Relaxed structures: Sc2Ga2Al

One point defect at a time was put into Sc2Ga2Al: Al vacancy; Al-on-Sc antisite; Ga vacancy. The perfect cell has 30 atoms. Its lattice was held, and the atoms relaxed.

Sc2Ga2Al (P4/mbm), relaxed in r2SCAN:
{"group": "P4/mbm", "cell": {"a": 6.698, "c": 4.149}, "sites": [["Al", "2b", 0, 0, 0.5], ["Ga", "4h", 0.1308, 0.3692, 0.5], ["Sc", "4g", 0.1717, 0.6717, 0]]}

Sc2Ga2Al (P4/mbm), relaxed in PBEsol:
{"group": "P4/mbm", "cell": {"a": 6.662, "c": 4.109}, "sites": [["Al", "2b", 0, 0, 0.5], ["Ga", "4h", 0.1312, 0.3688, 0.5], ["Sc", "4g", 0.1713, 0.6713, 0]]}

A neutral Al vacancy in Sc2Ga2Al (P4/mbm), 30-atom cell, relaxed in r2SCAN:
{"group": "P4/m", "cell": {"a": 6.698, "c": 12.446}, "sites": [["Al", "1c", 0.5, 0.5, 0], ["Al", "2g", 0, 0, 0.3362], ["Al", "2h", 0.5, 0.5, 0.3354], ["Ga", "4j", 0.1188, 0.3448, 0], ["Ga", "8l", 0.1294, 0.367, 0.3335], ["Sc", "4k", 0.1708, 0.6728, 0.5], ["Sc", "8l", 0.1798, 0.6582, 0.1672]]}

A neutral Al vacancy in Sc2Ga2Al (P4/mbm), 30-atom cell, relaxed in PBEsol:
{"group": "P4/m", "cell": {"a": 6.662, "c": 12.326}, "sites": [["Al", "1c", 0.5, 0.5, 0], ["Al", "2g", 0, 0, 0.3341], ["Al", "2h", 0.5, 0.5, 0.3359], ["Ga", "4j", 0.1181, 0.3429, 0], ["Ga", "8l", 0.13, 0.3672, 0.3339], ["Sc", "4k", 0.17, 0.6729, 0.5], ["Sc", "8l", 0.1785, 0.6592, 0.1678]]}

A neutral Al-on-Sc antisite in Sc2Ga2Al (P4/mbm), 30-atom cell, relaxed in r2SCAN:
{"group": "Amm2", "cell": {"a": 12.446, "b": 9.473, "c": 9.473}, "sites": [["Al", "2a", 0, 0, 0.6686], ["Al", "4e", 0.5, 0.2495, 0.2498], ["Al", "8f", 0.1673, 0.2457, 0.2515], ["Ga", "2b", 0.5, 0, 0.1314], ["Ga", "2b", 0.5, 0, 0.8718], ["Ga", "4c", 0.1625, 0, 0.128], ["Ga", "4c", 0.1649, 0, 0.8623], ["Ga", "4e", 0.5, 0.1316, 0.4991], ["Ga", "8f", 0.1663, 0.1304, 0.5037], ["Sc", "2a", 0, 0, 0.337], ["Sc", "4c", 0.3318, 0, 0.3283], ["Sc", "4c", 0.3374, 0, 0.6721], ["Sc", "4d", 0, 0.175, 0.9965], ["Sc", "8f", 0.3311, 0.1717, 0.9996]]}

A neutral Al-on-Sc antisite in Sc2Ga2Al (P4/mbm), 30-atom cell, relaxed in PBEsol:
{"group": "Amm2", "cell": {"a": 12.326, "b": 9.422, "c": 9.422}, "sites": [["Al", "2a", 0, 0, 0.6678], ["Al", "4e", 0.5, 0.2498, 0.2498], ["Al", "8f", 0.1683, 0.2456, 0.2516], ["Ga", "2b", 0.5, 0, 0.1319], ["Ga", "2b", 0.5, 0, 0.8716], ["Ga", "4c", 0.1623, 0, 0.1283], ["Ga", "4c", 0.1652, 0, 0.8622], ["Ga", "4e", 0.5, 0.1319, 0.499], ["Ga", "8f", 0.1667, 0.1308, 0.5037], ["Sc", "2a", 0, 0, 0.3374], ["Sc", "4c", 0.3319, 0, 0.3287], ["Sc", "4c", 0.3377, 0, 0.6717], ["Sc", "4d", 0, 0.1747, 0.9964], ["Sc", "8f", 0.3311, 0.1711, 0.9995]]}

A neutral Ga vacancy in Sc2Ga2Al (P4/mbm), 30-atom cell, relaxed in r2SCAN:
{"group": "Amm2", "cell": {"a": 12.446, "b": 9.473, "c": 9.473}, "sites": [["Al", "4d", 0, 0.2449, 0.2484], ["Al", "8f", 0.3345, 0.2498, 0.2506], ["Ga", "2a", 0, 0, 0.1157], ["Ga", "4c", 0.3298, 0, 0.8697], ["Ga", "4c", 0.3344, 0, 0.1308], ["Ga", "4d", 0, 0.1312, 0.5003], ["Ga", "8f", 0.3318, 0.1303, 0.5014], ["Sc", "2b", 0.5, 0, 0.3297], ["Sc", "2b", 0.5, 0, 0.6733], ["Sc", "4c", 0.1636, 0, 0.6715], ["Sc", "4c", 0.1652, 0, 0.3256], ["Sc", "4e", 0.5, 0.1723, 0.9997], ["Sc", "8f", 0.1671, 0.1726, 0.0031]]}

A neutral Ga vacancy in Sc2Ga2Al (P4/mbm), 30-atom cell, relaxed in PBEsol:
{"group": "Amm2", "cell": {"a": 12.326, "b": 9.422, "c": 9.422}, "sites": [["Al", "4d", 0, 0.2468, 0.2492], ["Al", "8f", 0.3342, 0.2497, 0.2506], ["Ga", "2a", 0, 0, 0.1163], ["Ga", "4c", 0.3299, 0, 0.8692], ["Ga", "4c", 0.3343, 0, 0.131], ["Ga", "4d", 0, 0.1314, 0.4998], ["Ga", "8f", 0.3316, 0.1306, 0.5015], ["Sc", "2b", 0.5, 0, 0.3303], ["Sc", "2b", 0.5, 0, 0.6728], ["Sc", "4c", 0.1628, 0, 0.672], ["Sc", "4c", 0.1651, 0, 0.3258], ["Sc", "4e", 0.5, 0.1718, 0.9997], ["Sc", "8f", 0.1667, 0.1719, 0.0025]]}
